Relaxed structures: Hf3Co2Ni2Si5

Hydrostatic pressure was applied to Hf3Co2Ni2Si5. The atoms and the lattice relaxed at each pressure.

Hf3Co2Ni2Si5 (Pmm2), relaxed in PBEsol (VASP):
{"group": "Pmm2", "cell": {"a": 3.95, "b": 8.018, "c": 5.69}, "sites": [["Co", "1a", 0, 0, 0.0029], ["Co", "1b", 0, 0.5, 0.0169], ["Hf", "1c", 0.5, 0, 0.2686], ["Hf", "2g", 0, 0.2489, 0.7468], ["Ni", "2h", 0.5, 0.2771, 0.4829], ["Si", "1c", 0.5, 0, 0.7713], ["Si", "1d", 0.5, 0.5, 0.2297], ["Si", "1d", 0.5, 0.5, 0.7728], ["Si", "2g", 0, 0.2551, 0.2392]]}

Hf3Co2Ni2Si5 (Pmm2), at 4 GPa, relaxed in r2SCAN (VASP):
{"group": "Pmm2", "cell": {"a": 3.93, "b": 7.984, "c": 5.669}, "sites": [["Co", "1a", 0, 0, 0.0032], ["Co", "1b", 0, 0.5, 0.0168], ["Hf", "1c", 0.5, 0, 0.2687], ["Hf", "2g", 0, 0.2488, 0.7466], ["Ni", "2h", 0.5, 0.2784, 0.4821], ["Si", "1c", 0.5, 0, 0.7724], ["Si", "1d", 0.5, 0.5, 0.2288], ["Si", "1d", 0.5, 0.5, 0.774], ["Si", "2g", 0, 0.2561, 0.2393]]}

Hf3Co2Ni2Si5 (Pmm2), at 4 GPa, relaxed in PBEsol (VASP):
{"group": "Pmm2", "cell": {"a": 3.921, "b": 7.949, "c": 5.65}, "sites": [["Co", "1a", 0, 0, 0.0036], ["Co", "1b", 0, 0.5, 0.0163], ["Hf", "1c", 0.5, 0, 0.2695], ["Hf", "2g", 0, 0.2486, 0.7463], ["Ni", "2h", 0.5, 0.2774, 0.4831], ["Si", "1c", 0.5, 0, 0.7711], ["Si", "1d", 0.5, 0.5, 0.2293], ["Si", "1d", 0.5, 0.5, 0.7728], ["Si", "2g", 0, 0.2556, 0.2393]]}

Hf3Co2Ni2Si5 (Pmm2), at 8 GPa, relaxed in r2SCAN (VASP):
{"group": "Pmm2", "cell": {"a": 3.903, "b": 7.923, "c": 5.633}, "sites": [["Co", "1a", 0, 0, 0.0039], ["Co", "1b", 0, 0.5, 0.0162], ["Hf", "1c", 0.5, 0, 0.2697], ["Hf", "2g", 0, 0.2485, 0.7462], ["Ni", "2h", 0.5, 0.2785, 0.4823], ["Si", "1c", 0.5, 0, 0.7722], ["Si", "1d", 0.5, 0.5, 0.2286], ["Si", "1d", 0.5, 0.5, 0.7738], ["Si", "2g", 0, 0.2566, 0.2393]]}

Hf3Co2Ni2Si5 (Pmm2), at 8 GPa, relaxed in PBEsol (VASP):
{"group": "Pmm2", "cell": {"a": 3.894, "b": 7.888, "c": 5.614}, "sites": [["Co", "1a", 0, 0, 0.0044], ["Co", "1b", 0, 0.5, 0.0157], ["Hf", "1c", 0.5, 0, 0.2705], ["Hf", "2g", 0, 0.2483, 0.7459], ["Ni", "2h", 0.5, 0.2776, 0.4832], ["Si", "1c", 0.5, 0, 0.771], ["Si", "1d", 0.5, 0.5, 0.2289], ["Si", "1d", 0.5, 0.5, 0.7727], ["Si", "2g", 0, 0.2561, 0.2393]]}

Hf3Co2Ni2Si5 (Pmm2), at 12 GPa, relaxed in r2SCAN (VASP):
{"group": "Pmm2", "cell": {"a": 3.878, "b": 7.867, "c": 5.6}, "sites": [["Co", "1a", 0, 0, 0.0047], ["Co", "1b", 0, 0.5, 0.0155], ["Hf", "1c", 0.5, 0, 0.2706], ["Hf", "2g", 0, 0.2482, 0.7458], ["Ni", "2h", 0.5, 0.2787, 0.4825], ["Si", "1c", 0.5, 0, 0.7721], ["Si", "1d", 0.5, 0.5, 0.2283], ["Si", "1d", 0.5, 0.5, 0.7737], ["Si", "2g", 0, 0.257, 0.2392]]}

Hf3Co2Ni2Si5 (Pmm2), at 12 GPa, relaxed in PBEsol (VASP):
{"group": "Pmm2", "cell": {"a": 3.869, "b": 7.832, "c": 5.582}, "sites": [["Co", "1a", 0, 0, 0.005], ["Co", "1b", 0, 0.5, 0.0151], ["Hf", "1c", 0.5, 0, 0.2713], ["Hf", "2g", 0, 0.248, 0.7455], ["Ni", "2h", 0.5, 0.2778, 0.4834], ["Si", "1c", 0.5, 0, 0.7709], ["Si", "1d", 0.5, 0.5, 0.2285], ["Si", "1d", 0.5, 0.5, 0.7727], ["Si", "2g", 0, 0.2565, 0.2394]]}
